Crystal record: WSn2 (P6422)

WSn2 was built from CrSn2 (P6422; itself made from CrSi2 by substitution) by replacing Cr by W.

We optimised the atoms and lattice with plane-wave PBE in our DFT code, keeping the symmetry. We then ran r2SCAN (our DFT code) on the result. For comparison we relaxed it with the machine-learned potential MACE-MPA-0.

Computing times, on virtual CPUs of a shared Intel Xeon (Granite Rapids) server
Method | k-points | One run
PBE (our DFT code) | 7×7×4 | 1.8 min on 1 CPU
r2SCAN (our DFT code) | 7×7×4 | 59 s on 1 CPU
HSE06 (VASP) | 4×4×2 | not given
MACE-MPA-0 | n/a | under 1 s on 1 CPU
One run is the wall time to compute the 9-atom cell from scratch, at fixed geometry with those k-points, plus any analysis of its bands, orbitals and charges, which differs between methods.

Spin-orbit coupling is left out of the properties listed below, though the crystal holds W.

Method | Band gap (eV) | Formation energy (eV/atom) | Volume per atom (Å³) | Bulk modulus (GPa)
PBE | 0.00 | 0.520 | 19.93 | n/a
MACE-MPA-0 | n/a | 0.537 | 19.31 | 102
r2SCAN | 0.13 | n/a | n/a | n/a

It has no band gap in PBE.

At 0 K, MACE-MPA-0 finds no imaginary vibration in a supercell of 72 atoms. In PBE it is unstable against its elements.

The crystal is hexagonal (P6422). Its primitive cell in extended XYZ format, in Å:
9
Lattice="5.2469 0 0 -2.6235 4.544 0 0 0 7.5229" pbc="T T T"
W -1.312 2.272 2.508
W 1.312 2.272 5.015
W 2.623 0 0
Sn 2.623 3.007 0
Sn -1.292 3.775 5.015
Sn 1.292 3.775 2.508
Sn 0 1.537 0
Sn 3.916 0.768 5.015
Sn 1.331 0.768 2.508